Relaxed structures: Ru2CoSn

Films of Ru2CoSn with (110) faces were cut to different thicknesses. Each has the bulk's composition, and bare surfaces. The in-plane lattice was held at the bulk's, and all atoms relaxed.

The (110) surface of Ru2CoSn (Fm-3m), 4.4 Å film, spin-polarized, relaxed in PBE (VASP):
8
Lattice="4.3802 0 0 0 6.1946 0 0 0 15.1913" pbc="T T F"
Sn 2.19 0 6.058
Ru 0 1.717 6.733
Co 2.19 3.097 6.745
Ru 0 4.477 6.733
Co 0 0 8.447
Ru 2.19 1.38 8.459
Ru 2.19 4.815 8.459
Sn 0 3.097 9.134

The (110) surface of Ru2CoSn (Fm-3m), 8.8 Å film, spin-polarized, relaxed in PBE (VASP):
16
Lattice="4.3802 0 0 0 6.1946 0 0 0 19.574" pbc="T T F"
Sn 2.19 0 6.195
Ru 0 1.631 6.644
Co 2.19 3.097 6.588
Ru 0 4.564 6.644
Co 0 0 8.572
Ru 2.19 1.531 8.57
Ru 2.19 4.664 8.57
Sn 0 3.097 8.849
Sn 2.19 0 10.725
Ru 0 1.567 11.004
Co 2.19 3.097 11.002
Ru 0 4.628 11.004
Ru 2.19 1.467 12.93
Ru 2.19 4.728 12.93
Co 0 0 12.986
Sn 0 3.097 13.379
